Relaxed structures: Ga3B2As5

One point defect at a time was put into Ga3B2As5: As vacancy (next to 1 B); As vacancy (next to 2 B and 2 Ga). The perfect cell has 50 atoms. Its lattice was held, and the atoms relaxed.

A neutral As vacancy (next to 1 B) in Ga3B2As5 (Imm2), 50-atom cell, spin-polarized, relaxed in r2SCAN (doubtful: the result may have an error that comes from the set-up or the analysis):
49
Lattice="7.4553 0 -5.3938 -5.5914 -9.3248 -2.6967 -5.5914 9.3248 -2.6967" pbc="T T T"
As -1.829 -3.479 -9.315
As -1.854 0.002 -9.269
As -1.807 3.496 -9.32
As -5.583 0.019 -9.239
Ga 1.85 -5.558 -8.076
B -5.593 -1.76 -8.121
B -1.859 -1.764 -8.113
B -5.597 1.793 -8.1
B -1.849 1.763 -8.132
Ga 1.878 5.569 -8.068
Ga 1.855 9.287 -8.082
As -3.722 -1.858 -6.962
As 3.719 -1.854 -6.989
As 0.003 -1.846 -6.954
As -0.012 1.933 -6.973
As 3.748 1.884 -6.954
As -3.676 1.928 -6.949
As -0.055 -5.823 -6.596
As -3.701 5.816 -6.566
As -0.007 5.821 -6.581
Ga -3.763 -3.736 -5.402
Ga 0.022 -3.715 -5.372
Ga 3.733 -3.69 -5.403
Ga -7.458 0.013 -5.414
Ga -3.739 0.034 -5.422
Ga 3.739 -0.025 -5.378
Ga 0.012 0.052 -5.429
Ga -7.318 3.717 -5.38
Ga 3.607 3.759 -5.364
Ga -3.168 3.746 -5.268
Ga -0.534 3.744 -5.301
As -1.88 -7.438 -4.284
As -1.862 7.477 -4.276
As 1.606 3.486 -3.953
As -5.647 -3.471 -3.944
As -1.871 -3.507 -3.917
As -5.595 0.019 -3.873
As -1.864 -0.013 -3.87
As 1.848 0.013 -3.871
As -5.329 3.486 -3.945
Ga -1.883 5.47 -2.844
B -5.612 -1.752 -2.737
B -1.867 -1.801 -2.717
B 1.88 -1.76 -2.735
B -5.548 1.785 -2.741
B 1.814 1.783 -2.749
B -1.871 1.45 -2.442
As -0.006 -1.881 -1.573
As -0.04 1.883 -1.564

A neutral As vacancy (next to 1 B) in Ga3B2As5 (Imm2), 50-atom cell, spin-polarized, relaxed in PBEsol (doubtful):
49
Lattice="7.4192 0 -5.3823 -5.5666 -9.3026 -2.6942 -5.5666 9.3026 -2.6942" pbc="T T T"
As -1.803 -3.463 -9.318
As -1.799 3.485 -9.294
As -5.56 0.021 -9.216
As -1.849 0.004 -9.24
Ga 1.845 -5.531 -8.07
B -1.843 -1.756 -8.099
B -5.568 -1.747 -8.101
B -5.576 1.788 -8.08
B -1.841 1.764 -8.106
Ga 1.866 5.555 -8.052
Ga 1.843 9.271 -8.068
As -3.699 -1.859 -6.967
As 3.688 -1.854 -6.994
As 0.005 -1.845 -6.95
As -0.006 1.933 -6.971
As -3.659 1.94 -6.933
As 3.73 1.886 -6.948
As -0.057 -5.821 -6.585
As -0.011 5.818 -6.555
As -3.691 5.805 -6.534
Ga -3.754 -3.73 -5.395
Ga 0.02 -3.715 -5.363
Ga 3.708 -3.679 -5.387
Ga -7.429 0.011 -5.404
Ga -3.723 0.036 -5.419
Ga 3.719 -0.025 -5.373
Ga 0.011 0.054 -5.42
Ga -7.285 3.713 -5.377
Ga 3.586 3.762 -5.363
Ga -0.521 3.736 -5.28
Ga -3.134 3.757 -5.206
As -1.874 -7.422 -4.286
As -1.857 7.444 -4.267
As -5.662 -3.46 -3.972
As -1.868 -3.485 -3.907
As -5.574 0.017 -3.86
As -1.859 -0.005 -3.859
As 1.839 0.012 -3.853
As -5.305 3.467 -3.934
As 1.601 3.468 -3.94
Ga -1.898 5.349 -2.925
B -5.598 -1.752 -2.743
B -1.865 -1.786 -2.71
B 1.87 -1.748 -2.721
B -5.517 1.777 -2.73
B 1.809 1.774 -2.735
B -1.857 1.469 -2.449
As -0.011 -1.875 -1.577
As -0.03 1.886 -1.566

A neutral As vacancy (next to 2 B and 2 Ga) in Ga3B2As5 (Imm2), 50-atom cell, spin-polarized, relaxed in r2SCAN:
49
Lattice="7.4553 0 -5.3938 -5.5914 -9.3248 -2.6967 -5.5914 9.3248 -2.6967" pbc="T T T"
As -1.886 -3.463 -9.297
As -5.545 -0.028 -9.282
As -1.898 -0.041 -9.272
As -1.864 3.45 -9.302
Ga 1.852 -5.722 -8.095
Ga -1.876 -5.581 -8.076
B -5.537 -1.766 -8.099
B -1.832 -1.77 -8.093
B 1.775 -1.758 -8.107
B -1.882 1.738 -8.122
B -5.578 1.757 -8.131
Ga -1.864 5.572 -8.09
As -3.686 -1.872 -6.952
As -0.021 -1.858 -6.951
As 3.586 -1.858 -6.95
As -3.735 1.874 -6.964
As 3.73 1.896 -6.957
As -0.005 1.853 -6.948
As -0.002 -5.814 -6.568
As 0.026 5.864 -6.612
As -3.698 5.856 -6.528
B -3.29 7.575 -5.555
Ga -3.743 -3.742 -5.391
Ga -7.463 0.014 -5.38
Ga -3.754 0.006 -5.413
Ga 0.016 -0.027 -5.365
Ga 3.749 0.029 -5.404
Ga -7.432 3.713 -5.367
Ga 0.007 3.731 -5.412
Ga 0.019 -3.673 -5.347
Ga -3.732 3.713 -5.349
As -1.847 -7.467 -4.261
As -1.733 7.467 -4.239
As -5.604 -3.527 -3.881
As -5.601 0.056 -3.852
As -1.84 3.462 -3.886
As 1.846 3.456 -3.882
As -1.878 -3.466 -3.848
As -1.889 -0.013 -3.841
As 1.903 -0.018 -3.832
As -5.591 3.718 -3.836
B -2.347 -1.751 -2.913
Ga -5.587 6.172 -2.773
Ga -5.585 8.837 -2.814
B -1.863 1.74 -2.694
B 1.871 1.735 -2.689
B -5.596 1.868 -2.703
Ga -1.872 5.584 -2.689
As 0 1.639 -1.529

A neutral As vacancy (next to 2 B and 2 Ga) in Ga3B2As5 (Imm2), 50-atom cell, spin-polarized, relaxed in PBEsol (doubtful: it relaxed to a cell whose proportions differ from the given one's by over 8%):
49
Lattice="7.4192 0 -5.3823 -5.5666 -9.3026 -2.6942 -5.5666 9.3026 -2.6942" pbc="T T T"
As -1.895 -3.444 -9.284
As -5.513 -0.025 -9.265
As -1.906 -0.042 -9.258
As -1.859 3.43 -9.281
Ga -1.871 -5.561 -8.066
B -5.503 -1.756 -8.09
B -1.833 -1.762 -8.082
B 1.76 -1.745 -8.093
B -5.556 1.748 -8.119
B -1.878 1.724 -8.109
B 1.846 1.857 -8.079
Ga -1.856 5.554 -8.074
As -0.03 -1.854 -6.953
As -3.721 1.867 -6.964
As 3.708 1.894 -6.95
As -3.668 -1.869 -6.949
As 3.556 -1.855 -6.936
As -0.012 1.847 -6.948
As -0.005 -5.806 -6.55
As 0.04 5.864 -6.608
As -3.69 5.848 -6.501
B -3.262 7.558 -5.55
Ga -3.723 -3.738 -5.384
Ga -7.432 0.016 -5.37
Ga -3.734 0.004 -5.401
Ga 0.011 -0.028 -5.357
Ga 3.731 0.027 -5.389
Ga -7.396 3.701 -5.364
Ga 0.005 3.729 -5.414
Ga 0.015 -3.664 -5.342
Ga -3.718 3.695 -5.34
As -1.84 -7.45 -4.266
As -1.716 7.445 -4.234
As -5.578 -3.504 -3.868
As -1.829 3.443 -3.875
As 1.833 3.435 -3.871
As -1.867 -3.448 -3.827
As -1.877 -0.012 -3.818
As 1.884 -0.02 -3.808
As -5.575 0.057 -3.836
As -5.567 3.7 -3.816
B -2.336 -1.741 -2.894
Ga -5.556 6.166 -2.823
Ga -5.565 8.813 -2.842
Ga -5.579 -5.7 -2.702
B -1.853 1.734 -2.683
B 1.86 1.729 -2.677
Ga -1.866 5.564 -2.682
As -0.001 1.642 -1.532
